CoNiP2 (P4/mmm)

CoNiP2 was built from CoNiB2 (P4/mmm; itself made from NiAl by substitution) by replacing B by P.

How was it computed?
LDA: plane-wave DFT (GPAW), gave the structure
MACE-MPA-0: machine-learned potential, relaxed for itself
r2SCAN: meta-GGA DFT (our DFT code), at the LDA geometry

Computing times, on virtual CPUs of a shared Intel Xeon (Granite Rapids) server
Method | k-points | One run
LDA (GPAW) | 14×14×7 | 2.1 min on 2 CPUs
r2SCAN (our DFT code) | 14×14×7 | not given
MACE-MPA-0 | n/a | under 1 s on 1 CPU
One run is the wall time to compute the 4-atom cell from scratch, at fixed geometry with those k-points, plus any analysis of its bands, orbitals and charges, which differs between methods.

A machine-learned potential finds that this structure, once disturbed, distorts and gains at least 323 meV per atom. The density of states is a broadened average over interpolated bands, and can be 20% or more from the value at the Fermi level itself. The properties listed below are for a state with no moment on Co or Ni. The formation energy's elemental references include orthorhombic P. The Fermi velocity is from interpolated bands, which at times puts it 10 to 20% too low.

Where are the atoms?
The crystal is tetragonal, P4/mmm (No. 123), with a = 2.792 Å, c = 5.555 Å. Its sites are P 2h (1/2, 1/2, 0.242); Co 1a (0, 0, 0); Ni 1b (0, 0, 1/2).

What does the calculation predict?
Method | Formation energy (eV/atom) | Volume per atom (Å³) | Density of states at E_F (states/eV per atom) | Mean Fermi velocity (10⁵ m/s)
LDA | −0.168 | 10.83 | 0.63 | 4.0
MACE-MPA-0 | −0.040 | 11.45 | n/a | n/a
r2SCAN | n/a | n/a | 0.52 | 4.5

It has no band gap in LDA, and the states at the Fermi level are mainly Co d and Ni d.

What is known of its stability?
At 0 K, MACE-MPA-0 finds it unstable against strain.